Crystal record: CrMnSTe (P3m1)

The starting structure is that of MnTe (P6_3/mmc), with half of the Mn replaced by Cr and half of the Te replaced by S in one ordered arrangement.

Method
VASP relaxed the cell in PBEsol, with PBE PAW potentials (S, Cr_pv, Mn_pv, Te), a 500 eV cutoff, Gaussian smearing of 0.1 eV. That geometry also served for LAK (VASP). A copy was also relaxed with the machine-learned potential SevenNet-l3i5.

Computing times, on virtual CPUs of a shared server
Method | k-points | One run
PBEsol (VASP) | 12×12×6 | 3 min on 1 CPU
LAK (VASP) | 12×12×6 | 7.1 min on 2 CPUs
SevenNet-l3i5 | n/a | under 1 s on 1 CPU
One run is the wall time to compute the 4-atom cell from scratch, at fixed geometry with those k-points, plus any analysis of its bands, orbitals and charges, which differs between methods.

The density of states is a broadened average over interpolated bands, and can be 20% or more from the value at the Fermi level itself. The formation energy's elemental references include antiferromagnetic fcc Mn and the S8 molecule. The Fermi velocity is from interpolated bands, which at times puts it 10 to 20% too low. Bulk CrMnSTe was computed with one antiparallel order, which can lower its symmetry. At its relaxed geometry under PBEsol, the parallel order ends about 160 meV per magnetic atom higher, and no other order was tried.

Structure
The crystal is trigonal (P3m1). Its primitive cell in extended XYZ format, in Å:
4
Lattice="3.572 0 0 -1.786 3.0935 0 0 0 6.1891" pbc="T T T"
S 0 2.062 1.603
Cr 0 0 2.854
Mn 0 0 0.242
Te 1.786 1.031 4.584

Properties
Property | Method and value
Formation energy (eV/atom) | PBEsol gives −0.223, SevenNet-l3i5 gives −0.280
Spin moment per atom (μB) | PBEsol gives 0.23, LAK gives 0.24
Volume per atom (Å³) | PBEsol gives 17.10, SevenNet-l3i5 gives 18.71
Bulk modulus (GPa) | SevenNet-l3i5 gives 63
Density of states at E_F (states/eV per atom) | PBEsol gives 0.55, LAK gives 0.41
Mean Fermi velocity (10⁵ m/s) | PBEsol gives 2.7, LAK gives 3.2

It has no band gap in PBEsol, and the states at the Fermi level are mainly Cr d and Mn d.

Stability
At 0 K, SevenNet-l3i5 finds no imaginary vibration in a supercell of 32 atoms.